Relaxed structures: MgZn2O3

In MgZn2O3, one O atom in 18 (site 1 of 3) was replaced by N, F or S. All runs used one cell of 36 atoms, in which the atoms and the lattice relaxed.

MgZn2O3 (Cc), relaxed in r2SCAN:
{"group": "Cc", "cell": {"a": 5.576, "b": 9.649, "c": 5.587, "beta": 109.62}, "sites": [["Mg", "4a", 0.4998, 0.4156, 0.4997], ["O", "4a", 0.1215, 0.0816, 0.3721], ["O", "4a", 0.1228, 0.25, 0.8732], ["O", "4a", 0.1256, 0.4163, 0.3732], ["Zn", "4a", 0.4967, 0.0826, 0.4974], ["Zn", "4a", 0.4993, 0.2505, 0.9974]]}

N substituting for O (site 1 of 3) in MgZn2O3 (Cc), 1 in 18, spin-polarized, relaxed in r2SCAN:
36
Lattice="0.8917 -4.8421 5.2746 0.899 4.8478 5.2786 -7.4381 -0.0034 5.2973" pbc="T T T"
O -0.019 0.794 1.967
Mg -0.937 -0.805 2.661
O -0.976 -0.803 4.625
O -3.712 0.813 4.61
O -0.954 2.431 4.63
Mg 0.89 -4.026 5.278
Zn -1.882 -2.423 5.277
Zn -4.668 -0.795 5.258
Mg -1.867 0.819 5.293
O -4.656 -0.824 7.227
O -4.671 2.431 7.23
O -1.908 -2.428 7.256
O 0.875 -0.826 7.268
O -1.903 0.793 7.251
O 0.867 2.445 7.273
O -1.886 4.041 7.257
Zn -2.842 -4.043 7.91
Zn -5.599 -2.417 7.923
Zn -0.043 -2.434 7.921
Mg -2.816 -0.815 7.914
Zn -5.581 0.796 7.913
Zn -0.043 0.806 7.908
Zn -2.814 2.419 7.9
O -5.629 -2.445 9.899
O -2.858 -0.782 9.879
N -5.734 0.807 9.856
O -0.061 0.813 9.893
O -2.848 2.421 9.883
O -5.626 4.074 9.896
Zn -3.764 -2.418 10.536
Zn -6.541 -0.811 10.575
Zn -0.997 -0.795 10.553
Mg -3.739 0.825 10.571
Zn -6.512 2.438 10.586
O -3.804 0.793 12.522
Mg -4.708 -0.825 13.208

N substituting for O (site 1 of 3) in MgZn2O3 (Cc), 1 in 18, spin-polarized, relaxed in PBEsol:
36
Lattice="0.8921 -4.8393 5.2754 0.9013 4.8476 5.2815 -7.43 -0.0038 5.2958" pbc="T T T"
O -0.021 0.799 1.969
Mg -0.934 -0.81 2.661
O -0.971 -0.808 4.631
O -3.709 0.814 4.609
O -0.944 2.441 4.624
Mg 0.893 -4.019 5.278
Zn -1.878 -2.422 5.278
Zn -4.665 -0.792 5.259
Mg -1.859 0.824 5.296
O -4.66 -0.82 7.225
O -4.666 2.417 7.229
O -1.904 -2.433 7.255
O 0.87 -0.825 7.26
O -1.899 0.798 7.258
O 0.87 2.438 7.268
O -1.886 4.038 7.257
Zn -2.838 -4.045 7.914
Zn -5.593 -2.417 7.92
Zn -0.043 -2.429 7.918
Mg -2.816 -0.815 7.919
Zn -5.584 0.792 7.938
Zn -0.039 0.805 7.908
Zn -2.815 2.417 7.904
O -5.62 -2.432 9.894
O -2.845 -0.786 9.889
N -5.709 0.811 9.861
O -0.061 0.815 9.892
O -2.834 2.433 9.884
O -5.618 4.069 9.9
Zn -3.76 -2.415 10.539
Zn -6.522 -0.787 10.563
Zn -0.991 -0.79 10.557
Mg -3.739 0.831 10.575
Zn -6.491 2.42 10.576
O -3.791 0.797 12.536
Mg -4.701 -0.829 13.209

N substituting for O (site 1 of 3) in MgZn2O3 (Cc), 1 in 18, spin-polarized, relaxed in HSE06:
36
Lattice="0.8959 -4.8559 5.2889 0.9018 4.8612 5.2927 -7.4644 -0.0024 5.3111" pbc="T T T"
O -0.02 0.794 1.968
Mg -0.94 -0.804 2.667
O -0.982 -0.802 4.634
O -3.725 0.815 4.624
O -0.966 2.434 4.644
Mg 0.891 -4.04 5.291
Zn -1.889 -2.427 5.29
Zn -4.683 -0.799 5.273
Zn 0.894 -0.828 5.302
Mg -1.875 0.819 5.305
O -4.666 -0.828 7.249
O -1.914 -2.431 7.276
O 0.884 -0.828 7.294
O -1.91 0.794 7.268
O -4.685 2.445 7.25
O 0.87 2.455 7.298
O -1.89 4.053 7.277
Zn -2.848 -4.053 7.932
Zn -5.618 -2.425 7.944
Zn -0.041 -2.443 7.945
Mg -2.824 -0.816 7.934
Zn -5.596 0.801 7.914
Zn -0.044 0.809 7.929
Zn -2.822 2.425 7.921
O -5.646 -2.457 9.927
O -2.87 -0.781 9.902
N -5.765 0.81 9.88
O -0.06 0.816 9.921
O -2.862 2.423 9.91
O -5.644 4.089 9.921
Zn -3.775 -2.423 10.564
Zn -0.999 -0.799 10.581
Mg -3.738 0.824 10.602
Zn -6.545 2.462 10.621
O -3.816 0.794 12.551
Mg -4.722 -0.824 13.244

F substituting for O (site 1 of 3) in MgZn2O3 (Cc), 1 in 18, relaxed in r2SCAN:
36
Lattice="0.9197 -4.8557 5.2951 0.9228 4.861 5.2994 -7.4793 0 5.2885" pbc="T T T"
O -0.019 0.789 1.96
Mg -0.947 -0.811 2.659
O -0.966 -0.782 4.621
O -3.74 0.816 4.623
O -0.958 2.418 4.625
Mg 0.907 -4.039 5.272
Zn -1.892 -2.434 5.284
Zn -4.672 -0.809 5.263
Mg -1.891 0.822 5.303
Zn 0.805 -0.967 5.365
Zn 0.825 2.595 5.358
O -1.889 -2.426 7.268
O -4.663 -0.821 7.269
O 0.934 -0.806 7.29
O -1.897 0.792 7.264
O -4.682 2.442 7.272
O 0.911 2.438 7.288
O -1.87 4.05 7.271
Zn -5.617 0.805 7.702
Zn -2.824 -4.052 7.932
Zn -5.61 -2.435 7.926
Zn -0.026 -2.436 7.939
Mg -2.804 -0.819 7.937
Zn -0.042 0.809 7.937
Zn -2.796 2.428 7.923
O -5.629 -2.428 9.918
O -2.843 -0.783 9.904
F -5.554 0.822 9.941
O -0.021 0.817 9.92
O -2.838 2.425 9.911
O -5.629 4.067 9.911
Zn -3.741 -2.414 10.562
Zn -0.981 -0.792 10.583
Mg -3.685 0.823 10.616
O -3.777 0.796 12.56
Mg -4.687 -0.812 13.237

F substituting for O (site 1 of 3) in MgZn2O3 (Cc), 1 in 18, relaxed in PBEsol:
36
Lattice="0.9171 -4.8546 5.2969 0.9204 4.8604 5.3015 -7.481 0 5.2942" pbc="T T T"
O -0.017 0.792 1.966
Mg -0.948 -0.815 2.662
O -0.968 -0.784 4.628
O -3.747 0.817 4.623
O -0.958 2.426 4.624
Mg 0.905 -4.033 5.274
Zn -1.894 -2.433 5.288
Zn -4.673 -0.806 5.268
Mg -1.895 0.827 5.307
Zn 0.799 -0.97 5.37
Zn 0.82 2.601 5.364
O -1.888 -2.435 7.269
O -4.669 -0.825 7.272
O 0.926 -0.805 7.293
O -1.898 0.795 7.272
O -4.68 2.435 7.274
O 0.911 2.429 7.29
O -1.878 4.049 7.273
Zn -5.618 0.802 7.701
Zn -2.828 -4.053 7.936
Zn -5.613 -2.436 7.932
Zn -0.028 -2.435 7.941
Mg -2.804 -0.824 7.944
Zn -0.047 0.807 7.942
Zn -2.798 2.427 7.928
O -5.629 -2.418 9.922
O -2.846 -0.786 9.915
F -5.569 0.824 9.944
O -0.031 0.819 9.922
O -2.838 2.435 9.914
O -5.63 4.064 9.923
Zn -3.745 -2.413 10.568
Zn -0.986 -0.789 10.588
Mg -3.691 0.828 10.622
O -3.781 0.8 12.572
Mg -4.69 -0.815 13.246

F substituting for O (site 1 of 3) in MgZn2O3 (Cc), 1 in 18, relaxed in HSE06:
36
Lattice="0.9163 -4.8647 5.307 0.9245 4.8778 5.3176 -7.5102 -0.0005 5.3101" pbc="T T T"
O -0.02 0.791 1.963
Mg -0.955 -0.808 2.668
O -0.972 -0.782 4.634
O -3.753 0.818 4.643
O -0.963 2.424 4.647
Mg 0.902 -4.049 5.282
Zn -1.905 -2.437 5.301
Zn -4.692 -0.812 5.279
Mg -1.901 0.823 5.322
Zn 0.804 -0.972 5.381
Zn 0.826 2.611 5.377
O -1.905 -2.425 7.292
O -4.687 -0.819 7.291
O 0.93 -0.805 7.311
O -1.909 0.798 7.286
O -4.707 2.454 7.296
O 0.907 2.456 7.312
O -1.88 4.064 7.299
Zn -5.643 0.811 7.726
Zn -2.814 2.436 7.95
Zn -2.842 -4.057 7.957
Zn -5.64 -2.44 7.951
Zn -0.036 -2.439 7.965
Mg -2.823 -0.814 7.96
Zn -0.047 0.818 7.961
O -2.86 -0.779 9.933
O -2.854 2.433 9.945
O -5.656 4.082 9.944
O -5.661 -2.438 9.951
F -5.569 0.834 9.983
O -0.028 0.825 9.952
Zn -3.765 -2.414 10.591
Zn -0.992 -0.789 10.615
Mg -3.697 0.827 10.653
O -3.8 0.804 12.599
Mg -4.716 -0.806 13.276

S substituting for O (site 1 of 3) in MgZn2O3 (Cc), 1 in 18, relaxed in r2SCAN:
36
Lattice="0.9246 -4.8776 5.3189 0.9269 4.8799 5.3207 -7.5137 -0.0008 5.3106" pbc="T T T"
O -0.069 0.801 1.908
Mg -0.954 -0.786 2.709
O -1.014 -0.809 4.678
O -3.748 0.816 4.663
O -1.004 2.45 4.679
Zn -4.713 -0.832 5.228
Mg 0.883 -4.058 5.27
Zn -1.874 -2.437 5.328
Mg -1.895 0.825 5.348
Zn 0.808 -0.998 5.413
Zn 0.83 2.632 5.41
O -4.685 -0.861 7.209
O -4.695 2.482 7.21
O -1.902 -2.446 7.315
O -1.912 0.801 7.31
O -1.88 4.073 7.317
O 0.895 -0.852 7.381
O 0.887 2.481 7.382
Zn -5.651 0.807 7.666
Zn -5.645 -2.441 7.945
Zn -2.839 2.439 7.943
Zn -2.808 -4.071 8.018
Zn -0.031 -2.478 8.019
Mg -2.841 -0.82 7.959
Zn -0.045 0.812 7.965
O -5.666 -2.491 9.941
O -2.787 -0.817 9.93
S -5.663 0.811 9.917
O -2.784 2.461 9.929
O -5.668 4.13 9.937
O -0.047 0.819 9.957
Zn -3.776 -2.411 10.549
Zn -0.957 -0.805 10.648
Mg -3.474 0.824 10.74
O -3.743 0.801 12.676
Mg -4.721 -0.823 13.277

S substituting for O (site 1 of 3) in MgZn2O3 (Cc), 1 in 18, relaxed in PBEsol:
36
Lattice="0.9207 -4.8749 5.3196 0.9242 4.8783 5.3221 -7.5124 -0.0013 5.3161" pbc="T T T"
O -0.069 0.805 1.914
Mg -0.954 -0.79 2.711
O -1.011 -0.81 4.683
O -3.752 0.816 4.665
O -0.999 2.455 4.676
Zn -4.716 -0.828 5.233
Mg 0.878 -4.051 5.271
Zn -1.875 -2.433 5.33
Zn 0.81 -0.989 5.412
Mg -1.894 0.829 5.352
Zn 0.833 2.626 5.409
O -4.694 -0.862 7.212
O -4.695 2.472 7.213
O -1.905 -2.452 7.315
O -1.916 0.804 7.317
O -1.888 4.07 7.317
O 0.884 -0.851 7.379
O 0.885 2.471 7.379
Zn -5.653 0.804 7.677
Zn -5.647 -2.442 7.949
Zn -2.843 2.437 7.947
Zn -2.812 -4.072 8.023
Zn -0.037 -2.476 8.019
Mg -2.846 -0.822 7.965
Zn -0.051 0.81 7.967
O -5.666 -2.481 9.943
O -2.791 -0.822 9.939
S -5.66 0.812 9.922
O -2.787 2.471 9.929
O -5.67 4.126 9.946
O -0.06 0.82 9.956
Zn -3.781 -2.41 10.555
Zn -0.961 -0.804 10.651
Mg -3.467 0.829 10.75
O -3.749 0.803 12.689
Mg -4.727 -0.828 13.284

S substituting for O (site 1 of 3) in MgZn2O3 (Cc), 1 in 18, relaxed in HSE06:
36
Lattice="0.9274 -4.8901 5.3323 0.9297 4.8922 5.3339 -7.5369 -0.0009 5.324" pbc="T T T"
O -0.07 0.801 1.912
Mg -0.958 -0.788 2.715
O -1.016 -0.812 4.687
O -3.756 0.818 4.674
O -1.009 2.453 4.692
Zn -4.726 -0.835 5.246
Mg 0.886 -4.069 5.283
Zn -1.882 -2.442 5.34
Zn 0.81 -1.002 5.424
Mg -1.901 0.824 5.36
Zn 0.83 2.641 5.422
O -4.698 -0.861 7.23
O -4.712 2.491 7.231
O -1.909 -2.448 7.334
O -1.917 0.801 7.324
O -1.885 4.083 7.336
O 0.901 -0.855 7.399
O 0.889 2.491 7.399
Zn -5.671 0.81 7.688
Zn -2.817 -4.08 8.036
Zn -0.032 -2.482 8.038
Zn -5.663 -2.448 7.965
Mg -2.85 -0.819 7.978
Zn -0.044 0.815 7.987
Zn -2.847 2.443 7.964
S -5.676 0.814 9.947
O -5.683 -2.501 9.968
O -2.797 -0.817 9.954
O -0.044 0.821 9.985
O -2.795 2.461 9.957
O -5.686 4.142 9.96
Zn -3.785 -2.416 10.58
Zn -0.962 -0.809 10.673
Mg -3.489 0.823 10.765
O -3.754 0.8 12.704
Mg -4.737 -0.824 13.31
